Relaxed structures: Hf4Co7Ge6

The amount of V in Hf4Co7Ge6 was varied, by putting it in place of one Co atom (6-fold site) in cells of 34 and 17 atoms. In each cell the atoms and the lattice relaxed.

V substituting for Co (6-fold site) in Hf4Co7Ge6 (Im-3m), 7.14% V, relaxed in r2SCAN:
{"group": "Pm-3m", "cell": {"a": 7.804}, "sites": [["Co", "1b", 0.5, 0.5, 0.5], ["Co", "12h", 0, 0.2508, 0.5], ["Ge", "6e", 0, 0, 0.3231], ["Ge", "6f", 0.1819, 0.5, 0.5], ["Hf", "8g", 0.246, 0.246, 0.246], ["V", "1a", 0, 0, 0]]}

V substituting for Co (6-fold site) in Hf4Co7Ge6 (Im-3m), 7.14% V, relaxed in PBEsol:
{"group": "Pm-3m", "cell": {"a": 7.77}, "sites": [["Co", "1b", 0.5, 0.5, 0.5], ["Co", "12h", 0, 0.2508, 0.5], ["Ge", "6e", 0, 0, 0.3222], ["Ge", "6f", 0.1828, 0.5, 0.5], ["Hf", "8g", 0.2462, 0.2462, 0.2462], ["V", "1a", 0, 0, 0]]}

V substituting for Co (6-fold site) in Hf4Co7Ge6 (Im-3m), 7.14% V, relaxed in r2SCAN+SOC:
{"group": "Pm-3m", "cell": {"a": 7.799}, "sites": [["Co", "1b", 0.5, 0.5, 0.5], ["Co", "12h", 0, 0.2508, 0.5], ["Ge", "6e", 0, 0, 0.323], ["Ge", "6f", 0.182, 0.5, 0.5], ["Hf", "8g", 0.2461, 0.2461, 0.2461], ["V", "1a", 0, 0, 0]]}

V substituting for Co (6-fold site) in Hf4Co7Ge6 (Im-3m), 7.14% V, relaxed in HSE06:
{"group": "Pm-3m", "cell": {"a": 7.787}, "sites": [["Co", "1b", 0.5, 0.5, 0.5], ["Co", "12h", 0, 0.2506, 0.5], ["Ge", "6e", 0, 0, 0.3239], ["Ge", "6f", 0.1812, 0.5, 0.5], ["Hf", "8g", 0.2459, 0.2459, 0.2459], ["V", "1a", 0, 0, 0]]}

V substituting for Co (6-fold site) in Hf4Co7Ge6 (Im-3m), 14.3% V, relaxed in r2SCAN:
{"group": "Im-3m", "cell": {"a": 7.832}, "sites": [["Co", "12d", 0, 0.25, 0.5], ["Ge", "12e", 0, 0, 0.3228], ["Hf", "8c", 0.25, 0.25, 0.25], ["V", "2a", 0, 0, 0]]}

V substituting for Co (6-fold site) in Hf4Co7Ge6 (Im-3m), 14.3% V, relaxed in PBEsol:
{"group": "Im-3m", "cell": {"a": 7.798}, "sites": [["Co", "12d", 0, 0.25, 0.5], ["Ge", "12e", 0, 0, 0.322], ["Hf", "8c", 0.25, 0.25, 0.25], ["V", "2a", 0, 0, 0]]}

V substituting for Co (6-fold site) in Hf4Co7Ge6 (Im-3m), 14.3% V, relaxed in r2SCAN+SOC:
{"group": "Im-3m", "cell": {"a": 7.827}, "sites": [["Co", "12d", 0, 0.25, 0.5], ["Ge", "12e", 0, 0, 0.3228], ["Hf", "8c", 0.25, 0.25, 0.25], ["V", "2a", 0, 0, 0]]}

V substituting for Co (6-fold site) in Hf4Co7Ge6 (Im-3m), 14.3% V, relaxed in HSE06:
{"group": "Im-3m", "cell": {"a": 7.814}, "sites": [["Co", "12d", 0, 0.25, 0.5], ["Ge", "12e", 0, 0, 0.3233], ["Hf", "8c", 0.25, 0.25, 0.25], ["V", "2a", 0, 0, 0]]}
